Ba2RuMgN (P4/mmm)

Ba2RuMgN was built from Ba2RuZnN (P4/mmm) by replacing Zn by Mg.

How was it computed?
r2SCAN: meta-GGA DFT (our DFT code), gave the structure
HSE06: hybrid DFT (our DFT code), relaxed for itself
PBEsol: plane-wave DFT (our DFT code), relaxed for itself
SevenNet-0: machine-learned potential, relaxed for itself

Computing times, on virtual CPUs of a shared AMD EPYC server
Method | k-points | One run
r2SCAN (our DFT code) | 7×7×11 | 45 s on 1 CPU
PBEsol (our DFT code) | 7×7×11 | 33 s on 1 CPU
r2SCAN+SOC (our DFT code) | 7×7×11 | 56 s on 1 CPU
HSE06 (our DFT code) | 6×6×9 | 39 s on 4 CPUs
SevenNet-0 | n/a | under 1 s on 1 CPU
PBEsol+DMFT (w2dynamics) | 10×6×6 | not given
One run is the wall time to compute the 5-atom cell from scratch, at fixed geometry with those k-points, plus any analysis of its bands, orbitals and charges, which differs between methods. DMFT's k-points and times are for primitive cells, which can have fewer atoms, and one run covers its bands and all the iterations of its loop.

A machine-learned potential finds that this structure, once disturbed, distorts and gains at least 36 meV per atom. HSE06 tends to make a metal's bands too wide and its moments too large, so a GGA is often nearer to measurement. The density of states is a broadened average over interpolated bands, and can be 20% or more from the value at the Fermi level itself.

Where are the atoms?
The crystal is tetragonal, P4/mmm (No. 123), with a = 5.882 Å, c = 3.826 Å. Its sites are N 1b (0, 0, 1/2); Mg 1c (1/2, 1/2, 0); Ru 1a (0, 0, 0); Ba 2e (0, 1/2, 1/2).

What does the calculation predict?
Property | r2SCAN | HSE06 | PBEsol | SevenNet-0
Formation energy (eV/atom) | −0.227 | −0.165 | −0.225 | −0.141
Volume per atom (Å³) | 26.47 | 26.16 | 25.22 | 28.87
Bulk modulus (GPa) | 52 | 53 | 56 | 45
Density of states at E_F (states/eV per atom) | 0.55 | 0.50 | 0.56 | n/a
Shear modulus (GPa) | 25 | 28 | 26 | 16
Debye temperature from elasticity (K) | 246 | 260 | 248 | 201
Highest phonon at Γ (cm⁻¹) | n/a | 595 | 644 | 472

It has no band gap in r2SCAN, and the states at the Fermi level are mainly Ba d, Ru d and Ba s. It has none in HSE06 either. GAM in the program VASP disagrees on the formation energy, giving 0.104 eV/atom. Dynamical mean-field theory (PBEsol+DMFT in w2dynamics; U = 4.8 eV and J = 0.62 eV on Ru d; a static U of 6 eV on N p) describes the paramagnet at 600 K. Such results depend on U and J, and some true Mott insulators stay metals. The paramagnet is a Fermi liquid. It has a mass enhancement of 1.1 and no large unscreened d moment.

What is known of its stability?
At 0 K, PBEsol finds a vibration that is very soft or unstable, though HSE06 finds no imaginary vibration at the zone centre.